Relaxed structures: Pb2CdSn3Se6

In Pb2CdSn3Se6, every Cd atom was replaced by Mg, Zn or Hg. Each began in the structure of Pb2CdSn3Se6, and the atoms and the lattice relaxed within its symmetry.

Pb2CdSn3Se6 (C2/m), relaxed in r2SCAN (our DFT code):
{"group": "C2/m", "cell": {"a": 18.587, "b": 4.289, "c": 8.577, "beta": 103.55}, "sites": [["Cd", "2c", 0, 0, 0.5], ["Pb", "4i", 0.1659, 0.5, 0.8319], ["Se", "4i", 0.0048, 0.5, 0.2566], ["Se", "4i", 0.1508, 0, 0.571], ["Se", "4i", 0.1644, 0, 0.0867], ["Sn", "2a", 0, 0, 0], ["Sn", "4i", 0.1596, 0.5, 0.3355]]}

Pb2CdSn3Se6 (C2/m), relaxed in BLYP (VASP):
{"group": "C2/m", "cell": {"a": 19.322, "b": 4.437, "c": 9.046, "beta": 103.4}, "sites": [["Cd", "2c", 0, 0, 0.5], ["Pb", "4i", 0.1676, 0.5, 0.846], ["Se", "4i", 0.0034, 0.5, 0.2474], ["Se", "4i", 0.1448, 0, 0.5575], ["Se", "4i", 0.1653, 0, 0.072], ["Sn", "2a", 0, 0, 0], ["Sn", "4i", 0.1521, 0.5, 0.3447]]}

Pb2MgSn3Se6 (C2/m), relaxed in r2SCAN (our DFT code):
{"group": "C2/m", "cell": {"a": 18.595, "b": 4.254, "c": 8.544, "beta": 102.92}, "sites": [["Mg", "2c", 0, 0, 0.5], ["Pb", "4i", 0.1669, 0.5, 0.8338], ["Se", "4i", 0.0038, 0.5, 0.2664], ["Se", "4i", 0.1473, 0, 0.5686], ["Se", "4i", 0.163, 0, 0.0843], ["Sn", "2a", 0, 0, 0], ["Sn", "4i", 0.1579, 0.5, 0.3403]]}

Pb2MgSn3Se6 (C2/m), relaxed in PBEsol (our DFT code):
{"group": "C2/m", "cell": {"a": 18.297, "b": 4.205, "c": 8.433, "beta": 103.2}, "sites": [["Mg", "2c", 0, 0, 0.5], ["Pb", "4i", 0.1651, 0.5, 0.8309], ["Se", "4i", 0.0039, 0.5, 0.2686], ["Se", "4i", 0.1533, 0, 0.5725], ["Se", "4i", 0.164, 0, 0.0888], ["Sn", "2a", 0, 0, 0], ["Sn", "4i", 0.1635, 0.5, 0.3366]]}

Pb2ZnSn3Se6 (C2/m), unstable to distortion according to a learned potential, relaxed in PBEsol (our DFT code):
{"group": "C2/m", "cell": {"a": 18.335, "b": 4.22, "c": 8.42, "beta": 106.0}, "sites": [["Pb", "4i", 0.1625, 0.5, 0.8398], ["Se", "4i", 0.0073, 0.5, 0.2628], ["Se", "4i", 0.1383, 0, 0.5791], ["Se", "4i", 0.1665, 0, 0.1054], ["Sn", "2a", 0, 0, 0], ["Sn", "4i", 0.1636, 0.5, 0.35], ["Zn", "2c", 0, 0, 0.5]]}

Pb2HgSn3Se6 (C2/m), relaxed in BLYP (VASP):
{"group": "C2/m", "cell": {"a": 19.373, "b": 4.479, "c": 9.523, "beta": 104.8}, "sites": [["Hg", "2c", 0, 0, 0.5], ["Pb", "4i", 0.1658, 0.5, 0.8569], ["Se", "4i", 0.0044, 0.5, 0.226], ["Se", "4i", 0.1393, 0, 0.5469], ["Se", "4i", 0.1672, 0, 0.0656], ["Sn", "2a", 0, 0, 0], ["Sn", "4i", 0.1476, 0.5, 0.3468]]}

Pb2ZnSn3Se6 (C2/m), held on the lattice of Pb2CdSn3Se6, relaxed in r2SCAN (our DFT code):
{"group": "C2/m", "cell": {"a": 18.592, "b": 4.288, "c": 8.574, "beta": 103.58}, "sites": [["Pb", "4i", 0.1651, 0.5, 0.841], ["Se", "4i", 0.005, 0.5, 0.2557], ["Se", "4i", 0.134, 0, 0.5657], ["Se", "4i", 0.1647, 0, 0.0878], ["Sn", "2a", 0, 0, 0], ["Sn", "4i", 0.1549, 0.5, 0.3461], ["Zn", "2c", 0, 0, 0.5]]}

Pb2ZnSn3Se6 (C2/m), held on the lattice of Pb2CdSn3Se6, relaxed in PBEsol (our DFT code):
{"group": "C2/m", "cell": {"a": 18.308, "b": 4.227, "c": 8.444, "beta": 103.42}, "sites": [["Pb", "4i", 0.1637, 0.5, 0.8341], ["Se", "4i", 0.0055, 0.5, 0.2626], ["Se", "4i", 0.1382, 0, 0.5693], ["Se", "4i", 0.1648, 0, 0.0921], ["Sn", "2a", 0, 0, 0], ["Sn", "4i", 0.1602, 0.5, 0.3402], ["Zn", "2c", 0, 0, 0.5]]}
